Relaxed structures: Pb3HgTe4

In Pb3HgTe4, every Te atom was replaced by S or Se. Each began in the structure of Pb3HgTe4, and the atoms and the lattice relaxed within its symmetry.

Pb3HgTe4 (P1), relaxed in r2SCAN (VASP):
16
Lattice="7.6847 -2.2201 0.0271 -1.3176 4.605 7.7251 -1.449 -4.7054 7.7621" pbc="T T T"
Te 1.843 -0.268 2.653
Hg 6.786 -0.053 3.902
Te 4.884 -2.288 5.028
Pb 2.77 -0.012 5.76
Te 0.549 2.358 6.237
Te 0.701 -2.164 6.803
Pb 6.343 2.37 7.727
Pb -1.346 -0.042 7.767
Te 4.078 0.395 8.758
Te 4.485 -4.505 9.035
Pb 2.108 -2.419 9.714
Hg 2.033 1.995 9.913
Te 0.106 -0.001 10.753
Pb 5.583 0.012 11.658
Te 3.526 -2.163 12.61
Pb 1.395 -0.083 13.511

Pb3HgTe4 (P1), relaxed in PBEsol (VASP):
16
Lattice="7.5311 -2.208 0.0147 -1.3267 4.4984 7.6191 -1.4024 -4.577 7.6536" pbc="T T T"
Te 1.717 -0.25 2.655
Pb -0.667 -2.24 3.815
Hg 6.624 -0.048 3.845
Te 4.799 -2.249 4.863
Pb 2.768 0.06 5.666
Te 0.549 2.272 6.238
Te 0.685 -2.148 6.699
Pb -1.354 -4.54 7.618
Pb 6.149 -2.231 7.693
Te 3.979 0.288 8.623
Te 4.288 -4.487 8.839
Pb 2.096 -2.291 9.555
Hg 1.928 1.914 9.796
Te 0.009 -0.095 10.607
Te 3.468 -2.178 12.409
Pb 1.376 -0.07 13.376

Pb3HgS4 (P1), relaxed in PBEsol (VASP):
16
Lattice="6.9285 -2.0224 0.059 -1.183 4.091 6.9232 -1.2586 -4.2425 7.0003" pbc="T T T"
Hg 3.198 -2.157 1.9
S 1.618 -0.341 2.394
Pb 6.287 -4.139 3.571
S 4.362 -2.215 4.596
Pb 2.556 -0.026 5.16
S 0.425 1.95 5.574
S 0.545 -2 6.125
Pb -1.215 -0.044 6.968
S 3.579 0.26 7.903
S 4.059 -4.203 8.245
Pb 1.924 -2.139 8.769
S 0.187 -0.077 9.738
Hg 5.071 -4.151 10.442
S 3.168 -2.072 11.361
Pb 1.314 -0.13 12.225
Pb 4.489 -2.172 13.948

Pb3HgSe4 (P1), relaxed in PBEsol (VASP):
16
Lattice="7.1411 -2.1031 0.0331 -1.245 4.2636 7.208 -1.3043 -4.3388 7.2429" pbc="T T T"
Se 1.614 -0.31 2.516
Pb -0.651 -2.148 3.628
Se 4.536 -2.184 4.673
Pb 2.62 0.015 5.365
Se 0.463 2.097 5.855
Se 0.601 -2.067 6.361
Pb -1.273 -0.027 7.24
Se 3.727 0.236 8.191
Se 4.086 -4.312 8.464
Pb 1.963 -2.184 9.079
Hg 2.026 1.985 9.205
Se 0.115 -0.017 10.047
Hg 5.147 -4.253 10.82
Se 3.26 -2.1 11.776
Pb 1.346 -0.053 12.648
Pb -2.536 -0.075 14.421
